Relaxed structures: Hf3Ta3BC5

Biaxial strain was applied to Hf3Ta3BC5 in the (001) plane. Positive strain is tensile. Indices refer to the conventional cell of the ordered crystal (Cm). The atoms and the rest of the lattice relaxed, so that the only stress is the imposed one.

Hf3Ta3BC5 (Cm), -1.6% biaxial strain in the (001) plane, relaxed in PBEsol:
{"group": "Cm", "cell": {"a": 13.76, "b": 3.154, "c": 6.483, "beta": 102.82}, "sites": [["B", "2a", 0.3362, 0.5, 0.9247], ["C", "2a", 0.0002, 0.5, 0.2456], ["C", "2a", 0.0008, 0.5, 0.7576], ["C", "2a", 0.1657, 0, 0.5745], ["C", "2a", 0.1666, 0, 0.0897], ["C", "2a", 0.3306, 0.5, 0.4089], ["Hf", "2a", 0.1659, 0.5, 0.8332], ["Hf", "2a", 0.333, 0, 0.6614], ["Hf", "2a", 0.4997, 0.5, 0.4991], ["Ta", "2a", 0.0026, 0, 0.0029], ["Ta", "2a", 0.165, 0.5, 0.3317], ["Ta", "2a", 0.3337, 0, 0.1706]]}

Hf3Ta3BC5 (Cm), -0.8% biaxial strain in the (001) plane, relaxed in PBEsol:
{"group": "Cm", "cell": {"a": 13.872, "b": 3.179, "c": 6.458, "beta": 103.04}, "sites": [["B", "2a", 0.3363, 0.5, 0.9249], ["C", "2a", 0.0003, 0.5, 0.2456], ["C", "2a", 0.0009, 0.5, 0.7576], ["C", "2a", 0.1657, 0, 0.5745], ["C", "2a", 0.1665, 0, 0.0897], ["C", "2a", 0.3305, 0.5, 0.4089], ["Hf", "2a", 0.1659, 0.5, 0.8333], ["Hf", "2a", 0.333, 0, 0.6614], ["Hf", "2a", 0.4997, 0.5, 0.4991], ["Ta", "2a", 0.0027, 0, 0.0027], ["Ta", "2a", 0.1649, 0.5, 0.3318], ["Ta", "2a", 0.3337, 0, 0.1705]]}

Hf3Ta3BC5 (Cm), +0.8% biaxial strain in the (001) plane, relaxed in PBEsol:
{"group": "Cm", "cell": {"a": 14.096, "b": 3.23, "c": 6.409, "beta": 103.49}, "sites": [["B", "2a", 0.3365, 0.5, 0.9253], ["C", "2a", 0.0005, 0.5, 0.2454], ["C", "2a", 0.0009, 0.5, 0.7576], ["C", "2a", 0.1656, 0, 0.5745], ["C", "2a", 0.1664, 0, 0.0898], ["C", "2a", 0.3303, 0.5, 0.4088], ["Hf", "2a", 0.1659, 0.5, 0.8334], ["Hf", "2a", 0.333, 0, 0.6614], ["Hf", "2a", 0.4997, 0.5, 0.499], ["Ta", "2a", 0.0027, 0, 0.0024], ["Ta", "2a", 0.1648, 0.5, 0.3321], ["Ta", "2a", 0.3337, 0, 0.1704]]}

Hf3Ta3BC5 (Cm), +1.6% biaxial strain in the (001) plane, relaxed in PBEsol:
{"group": "Cm", "cell": {"a": 14.208, "b": 3.256, "c": 6.384, "beta": 103.7}, "sites": [["B", "2a", 0.1634, 0, 0.0745], ["C", "2a", 0.1697, 0, 0.5912], ["C", "2a", 0.3337, 0.5, 0.9101], ["C", "2a", 0.3345, 0.5, 0.4255], ["C", "2a", 0.499, 0, 0.2424], ["C", "2a", 0.4994, 0, 0.7548], ["Hf", "2a", 0.0003, 0, 0.5011], ["Hf", "2a", 0.167, 0.5, 0.3386], ["Hf", "2a", 0.3341, 0, 0.1664], ["Ta", "2a", 0.1663, 0.5, 0.8297], ["Ta", "2a", 0.3352, 0, 0.6678], ["Ta", "2a", 0.4973, 0.5, 0.9978]]}

Hf3Ta3BC5 (Cm), +1.6% biaxial strain in the (001) plane, other dimensions held, relaxed in PBEsol:
{"group": "Cm", "cell": {"a": 14.207, "b": 3.256, "c": 6.439, "beta": 103.47}, "sites": [["B", "2a", 0.1635, 0, 0.0744], ["C", "2a", 0.1697, 0, 0.5914], ["C", "2a", 0.3337, 0.5, 0.91], ["C", "2a", 0.3345, 0.5, 0.4258], ["C", "2a", 0.499, 0, 0.2422], ["C", "2a", 0.4994, 0, 0.7548], ["Hf", "2a", 0.0002, 0, 0.5011], ["Hf", "2a", 0.167, 0.5, 0.3387], ["Hf", "2a", 0.3342, 0, 0.1665], ["Ta", "2a", 0.1662, 0.5, 0.8296], ["Ta", "2a", 0.3352, 0, 0.668], ["Ta", "2a", 0.4973, 0.5, 0.9977]]}
